Relaxed structures: CdSnPBi

Films of CdSnPBi with (11-20) faces were cut to different thicknesses. Each has the bulk's composition, and bare surfaces. Indices refer to the conventional cell of the ordered crystal (R3m). The in-plane lattice was held at the bulk's, and all atoms relaxed.

The (11-20) surface of CdSnPBi (R3m), 4.5 Å film, relaxed in PBE (VASP):
8
Lattice="7.9059 -0.0009 0 -2.5406 7.3363 0 0 0 15.236" pbc="T T F"
Bi 6.411 1.002 6.184
P 1.188 4.763 6.276
Sn -0.856 3.701 7.149
Cd 1.375 7.039 7.409
Cd 2.645 3.371 7.827
Sn 0.414 0.033 8.087
P 2.459 1.095 8.96
Bi 5.141 4.67 9.052

The (11-20) surface of CdSnPBi (R3m), 6.7 Å film, relaxed in PBE (VASP):
12
Lattice="7.9059 -0.0009 0 -2.5406 7.3363 0 0 0 17.4719" pbc="T T F"
Bi 6.657 0.808 6.147
P 1.354 4.595 6.359
Sn -0.858 3.637 6.818
Cd 1.408 7.1 7.037
Sn 0.149 0.356 8.736
P 2.575 1.129 8.736
Cd 2.012 3.701 8.736
Bi 5.037 4.713 8.736
Cd 1.408 7.1 10.435
Sn -0.858 3.637 10.654
P 1.354 4.595 11.112
Bi 6.657 0.808 11.325

The (11-20) surface of CdSnPBi (R3m), 8.9 Å film, relaxed in PBE (VASP):
16
Lattice="7.9059 -0.0009 0 -2.5406 7.3363 0 0 0 19.7079" pbc="T T F"
Bi 6.667 0.826 6.122
P 1.386 4.604 6.347
Sn -0.801 3.631 6.849
Cd 1.491 7.055 7.158
Sn 0.232 0.228 8.613
Cd 2.077 3.622 8.679
P 2.606 1.071 8.799
Bi 5.121 4.637 8.759
Bi 6.391 0.969 10.949
P 1.336 4.739 10.909
Cd 0.807 7.29 11.028
Sn -1.039 3.896 11.095
Cd 2.761 3.387 12.55
Sn -2.072 7.3 12.859
P 2.656 0.936 13.36
Bi 5.396 4.494 13.586
